Relaxed structures: HfZrB4

In HfZrB4, every Zr atom was replaced by Ti, Y or Ta. Each began in the structure of HfZrB4, and the atoms and the lattice relaxed within its symmetry.

HfZrB4 (Pmmm), relaxed in WC (GPAW):
{"group": "Pmmm", "cell": {"a": 3.143, "b": 3.487, "c": 5.443}, "sites": [["B", "2r", 0, 0.5, 0.3322], ["B", "2t", 0.5, 0.5, 0.1658], ["Hf", "1a", 0, 0, 0], ["Zr", "1d", 0.5, 0, 0.5]]}

HfZrB4 (Pmmm), relaxed in r2SCAN+SOC (our DFT code):
{"group": "Pmmm", "cell": {"a": 3.152, "b": 3.512, "c": 5.46}, "sites": [["B", "2r", 0, 0.5, 0.3316], ["B", "2t", 0.5, 0.5, 0.1653], ["Hf", "1a", 0, 0, 0], ["Zr", "1d", 0.5, 0, 0.5]]}

HfZrB4 (Pmmm), relaxed in mBEEF (VASP):
{"group": "Pmmm", "cell": {"a": 3.13, "b": 3.507, "c": 5.421}, "sites": [["B", "2r", 0, 0.5, 0.3313], ["B", "2t", 0.5, 0.5, 0.1651], ["Hf", "1a", 0, 0, 0], ["Zr", "1d", 0.5, 0, 0.5]]}

HfZrB4 (Pmmm), relaxed in HSE06 (our DFT code):
{"group": "Pmmm", "cell": {"a": 3.147, "b": 3.498, "c": 5.455}, "sites": [["B", "2r", 0, 0.5, 0.3322], ["B", "2t", 0.5, 0.5, 0.1656], ["Hf", "1a", 0, 0, 0], ["Zr", "1d", 0.5, 0, 0.5]]}

HfTiB4 (Pmmm), relaxed in WC (GPAW):
{"group": "Pmmm", "cell": {"a": 3.08, "b": 3.35, "c": 5.326}, "sites": [["B", "2r", 0, 0.5, 0.3378], ["B", "2t", 0.5, 0.5, 0.1723], ["Hf", "1a", 0, 0, 0], ["Ti", "1d", 0.5, 0, 0.5]]}

HfTiB4 (Pmmm), relaxed in r2SCAN+SOC (our DFT code):
{"group": "Pmmm", "cell": {"a": 3.085, "b": 3.367, "c": 5.336}, "sites": [["B", "2r", 0, 0.5, 0.3377], ["B", "2t", 0.5, 0.5, 0.172], ["Hf", "1a", 0, 0, 0], ["Ti", "1d", 0.5, 0, 0.5]]}

HfTiB4 (Pmmm), relaxed in mBEEF (VASP):
{"group": "Pmmm", "cell": {"a": 3.065, "b": 3.365, "c": 5.305}, "sites": [["B", "2r", 0, 0.5, 0.3371], ["B", "2t", 0.5, 0.5, 0.1713], ["Hf", "1a", 0, 0, 0], ["Ti", "1d", 0.5, 0, 0.5]]}

HfTiB4 (Pmmm), relaxed in HSE06 (our DFT code):
{"group": "Pmmm", "cell": {"a": 3.079, "b": 3.355, "c": 5.33}, "sites": [["B", "2r", 0, 0.5, 0.3381], ["B", "2t", 0.5, 0.5, 0.1724], ["Hf", "1a", 0, 0, 0], ["Ti", "1d", 0.5, 0, 0.5]]}

HfYB4 (Pmmm), relaxed in WC (GPAW):
{"group": "Pmmm", "cell": {"a": 3.192, "b": 3.621, "c": 5.58}, "sites": [["B", "2r", 0, 0.5, 0.3221], ["B", "2t", 0.5, 0.5, 0.1601], ["Hf", "1a", 0, 0, 0], ["Y", "1d", 0.5, 0, 0.5]]}

HfYB4 (Pmmm), relaxed in r2SCAN+SOC (our DFT code):
{"group": "Pmmm", "cell": {"a": 3.205, "b": 3.65, "c": 5.616}, "sites": [["B", "2r", 0, 0.5, 0.3199], ["B", "2t", 0.5, 0.5, 0.1592], ["Hf", "1a", 0, 0, 0], ["Y", "1d", 0.5, 0, 0.5]]}

HfYB4 (Pmmm), relaxed in mBEEF (VASP):
{"group": "Pmmm", "cell": {"a": 3.186, "b": 3.642, "c": 5.581}, "sites": [["B", "2r", 0, 0.5, 0.3197], ["B", "2t", 0.5, 0.5, 0.1587], ["Hf", "1a", 0, 0, 0], ["Y", "1d", 0.5, 0, 0.5]]}

HfYB4 (Pmmm), relaxed in HSE06 (our DFT code):
{"group": "Pmmm", "cell": {"a": 3.2, "b": 3.644, "c": 5.596}, "sites": [["B", "2r", 0, 0.5, 0.3214], ["B", "2t", 0.5, 0.5, 0.1595], ["Hf", "1a", 0, 0, 0], ["Y", "1d", 0.5, 0, 0.5]]}

HfTaB4 (Pmmm), relaxed in WC (GPAW):
{"group": "Pmmm", "cell": {"a": 3.106, "b": 3.377, "c": 5.384}, "sites": [["B", "2r", 0, 0.5, 0.3349], ["B", "2t", 0.5, 0.5, 0.1692], ["Hf", "1a", 0, 0, 0], ["Ta", "1d", 0.5, 0, 0.5]]}

HfTaB4 (Pmmm), relaxed in r2SCAN+SOC (our DFT code):
{"group": "Pmmm", "cell": {"a": 3.107, "b": 3.387, "c": 5.388}, "sites": [["B", "2r", 0, 0.5, 0.3348], ["B", "2t", 0.5, 0.5, 0.1692], ["Hf", "1a", 0, 0, 0], ["Ta", "1d", 0.5, 0, 0.5]]}

HfTaB4 (Pmmm), relaxed in mBEEF (VASP):
{"group": "Pmmm", "cell": {"a": 3.081, "b": 3.387, "c": 5.342}, "sites": [["B", "2r", 0, 0.5, 0.3348], ["B", "2t", 0.5, 0.5, 0.169], ["Hf", "1a", 0, 0, 0], ["Ta", "1d", 0.5, 0, 0.5]]}

HfTaB4 (Pmmm), relaxed in HSE06 (our DFT code):
{"group": "Pmmm", "cell": {"a": 3.106, "b": 3.382, "c": 5.387}, "sites": [["B", "2r", 0, 0.5, 0.3343], ["B", "2t", 0.5, 0.5, 0.1692], ["Hf", "1a", 0, 0, 0], ["Ta", "1d", 0.5, 0, 0.5]]}

HfTaB4 (Pmmm), held on the lattice of HfZrB4, relaxed in r2SCAN (our DFT code):
{"group": "Pmmm", "cell": {"a": 3.153, "b": 3.514, "c": 5.461}, "sites": [["B", "2r", 0, 0.5, 0.3352], ["B", "2t", 0.5, 0.5, 0.1695], ["Hf", "1a", 0, 0, 0], ["Ta", "1d", 0.5, 0, 0.5]]}

HfTaB4 (Pmmm), held on the lattice of HfZrB4, relaxed in PBEsol (our DFT code):
{"group": "Pmmm", "cell": {"a": 3.142, "b": 3.476, "c": 5.442}, "sites": [["B", "2r", 0, 0.5, 0.335], ["B", "2t", 0.5, 0.5, 0.1693], ["Hf", "1a", 0, 0, 0], ["Ta", "1d", 0.5, 0, 0.5]]}

HfTaB4 (Pmmm), held on the lattice of HfZrB4, relaxed in WC (GPAW):
{"group": "Pmmm", "cell": {"a": 3.143, "b": 3.487, "c": 5.443}, "sites": [["B", "2r", 0, 0.5, 0.3352], ["B", "2t", 0.5, 0.5, 0.1694], ["Hf", "1a", 0, 0, 0], ["Ta", "1d", 0.5, 0, 0.5]]}

HfTaB4 (Pmmm), held on the lattice of HfZrB4, relaxed in r2SCAN+SOC (our DFT code):
{"group": "Pmmm", "cell": {"a": 3.152, "b": 3.512, "c": 5.46}, "sites": [["B", "2r", 0, 0.5, 0.3351], ["B", "2t", 0.5, 0.5, 0.1696], ["Hf", "1a", 0, 0, 0], ["Ta", "1d", 0.5, 0, 0.5]]}

HfTaB4 (Pmmm), held on the lattice of HfZrB4, relaxed in mBEEF (VASP):
{"group": "Pmmm", "cell": {"a": 3.13, "b": 3.507, "c": 5.421}, "sites": [["B", "2r", 0, 0.5, 0.3352], ["B", "2t", 0.5, 0.5, 0.1694], ["Hf", "1a", 0, 0, 0], ["Ta", "1d", 0.5, 0, 0.5]]}

HfTaB4 (Pmmm), held on the lattice of HfZrB4, relaxed in HSE06 (our DFT code):
{"group": "Pmmm", "cell": {"a": 3.147, "b": 3.499, "c": 5.455}, "sites": [["B", "2r", 0, 0.5, 0.3348], ["B", "2t", 0.5, 0.5, 0.1695], ["Hf", "1a", 0, 0, 0], ["Ta", "1d", 0.5, 0, 0.5]]}
